Relaxed structures: FeIr9Rh2

In FeIr9Rh2, one Rh atom in 8 was replaced by Cu or Pt. All runs used one cell of 48 atoms, in which the atoms and the lattice relaxed.

FeIr9Rh2 (P4/mmm), spin-polarized, relaxed in r2SCAN:
{"group": "P4/mmm", "cell": {"a": 3.828, "c": 11.458}, "sites": [["Fe", "1a", 0, 0, 0], ["Ir", "1c", 0.5, 0.5, 0], ["Ir", "2e", 0, 0.5, 0.5], ["Ir", "2h", 0.5, 0.5, 0.3326], ["Ir", "4i", 0, 0.5, 0.1647], ["Rh", "2g", 0, 0, 0.334]]}

FeIr9Rh2 (P4/mmm), spin-polarized, relaxed in PBEsol:
{"group": "P4/mmm", "cell": {"a": 3.802, "c": 11.384}, "sites": [["Fe", "1a", 0, 0, 0], ["Ir", "1c", 0.5, 0.5, 0], ["Ir", "2e", 0, 0.5, 0.5], ["Ir", "2h", 0.5, 0.5, 0.3321], ["Ir", "4i", 0, 0.5, 0.163], ["Rh", "2g", 0, 0, 0.3326]]}

Cu substituting for Rh in FeIr9Rh2 (P4/mmm), 1 in 8, spin-polarized, relaxed in r2SCAN:
{"group": "I4mm", "cell": {"a": 7.65, "c": 22.902}, "sites": [["Cu", "2a", 0, 0, 0.1667], ["Fe", "2a", 0, 0, 0.0007], ["Fe", "2a", 0, 0, 0.5003], ["Fe", "4b", 0, 0.5, 0.0007], ["Ir", "8c", 0.2499, 0.2499, 0.5], ["Ir", "8c", 0.2499, 0.2499, 0.6662], ["Ir", "8c", 0.25, 0.25, 0.3337], ["Ir", "8d", 0, 0.2496, 0.5821], ["Ir", "8d", 0, 0.2496, 0.9179], ["Ir", "8d", 0, 0.2498, 0.7502], ["Ir", "8d", 0, 0.2501, 0.25], ["Ir", "8d", 0, 0.2506, 0.4171], ["Ir", "8d", 0, 0.2509, 0.0825], ["Rh", "2a", 0, 0, 0.3325], ["Rh", "2a", 0, 0, 0.6672], ["Rh", "2a", 0, 0, 0.8331], ["Rh", "4b", 0, 0.5, 0.1668], ["Rh", "4b", 0, 0.5, 0.333]]}

Cu substituting for Rh in FeIr9Rh2 (P4/mmm), 1 in 8, spin-polarized, relaxed in PBEsol:
{"group": "I4mm", "cell": {"a": 7.598, "c": 22.768}, "sites": [["Cu", "2a", 0, 0, 0.166], ["Fe", "2a", 0, 0, 0.0008], ["Fe", "2a", 0, 0, 0.5], ["Fe", "4b", 0, 0.5, 0.0004], ["Ir", "8c", 0.2496, 0.2496, 0.5], ["Ir", "8c", 0.2498, 0.2498, 0.666], ["Ir", "8c", 0.2498, 0.2498, 0.8339], ["Ir", "8d", 0, 0.2499, 0.9188], ["Ir", "8d", 0, 0.25, 0.7501], ["Ir", "8d", 0, 0.25, 0.2499], ["Ir", "8d", 0, 0.25, 0.5814], ["Ir", "8d", 0, 0.2506, 0.0815], ["Ir", "8d", 0, 0.2506, 0.4181], ["Rh", "2a", 0, 0, 0.3332], ["Rh", "2a", 0, 0, 0.6663], ["Rh", "2a", 0, 0, 0.8339], ["Rh", "4b", 0, 0.5, 0.1663], ["Rh", "4b", 0, 0.5, 0.3337]]}

Pt substituting for Rh in FeIr9Rh2 (P4/mmm), 1 in 8, spin-polarized, relaxed in r2SCAN:
{"group": "I4mm", "cell": {"a": 7.662, "c": 22.933}, "sites": [["Fe", "2a", 0, 0, 0.5001], ["Fe", "2a", 0, 0, 0.9999], ["Fe", "4b", 0, 0.5, 0], ["Ir", "8c", 0.2486, 0.2486, 0.6662], ["Ir", "8c", 0.2497, 0.2497, 0.4999], ["Ir", "8c", 0.2498, 0.2498, 0.8339], ["Ir", "8d", 0, 0.2497, 0.7501], ["Ir", "8d", 0, 0.2499, 0.5823], ["Ir", "8d", 0, 0.25, 0.9176], ["Ir", "8d", 0, 0.25, 0.4176], ["Ir", "8d", 0, 0.2516, 0.0817], ["Ir", "8d", 0, 0.2517, 0.2506], ["Pt", "2a", 0, 0, 0.1671], ["Rh", "2a", 0, 0, 0.3331], ["Rh", "2a", 0, 0, 0.6672], ["Rh", "2a", 0, 0, 0.8331], ["Rh", "4b", 0, 0.5, 0.1671], ["Rh", "4b", 0, 0.5, 0.3329]]}

Pt substituting for Rh in FeIr9Rh2 (P4/mmm), 1 in 8, spin-polarized, relaxed in PBEsol:
{"group": "I4mm", "cell": {"a": 7.612, "c": 22.786}, "sites": [["Fe", "2a", 0, 0, 0.5], ["Fe", "2a", 0, 0, 0.9999], ["Fe", "4b", 0, 0.5, 0.0001], ["Ir", "8c", 0.2484, 0.2484, 0.666], ["Ir", "8c", 0.2497, 0.2497, 0.4999], ["Ir", "8c", 0.2498, 0.2498, 0.8341], ["Ir", "8d", 0, 0.2498, 0.7501], ["Ir", "8d", 0, 0.2499, 0.5814], ["Ir", "8d", 0, 0.2501, 0.9186], ["Ir", "8d", 0, 0.2501, 0.4184], ["Ir", "8d", 0, 0.2515, 0.2506], ["Ir", "8d", 0, 0.2516, 0.0809], ["Pt", "2a", 0, 0, 0.1662], ["Rh", "2a", 0, 0, 0.3338], ["Rh", "2a", 0, 0, 0.6663], ["Rh", "2a", 0, 0, 0.8338], ["Rh", "4b", 0, 0.5, 0.1664], ["Rh", "4b", 0, 0.5, 0.3336]]}
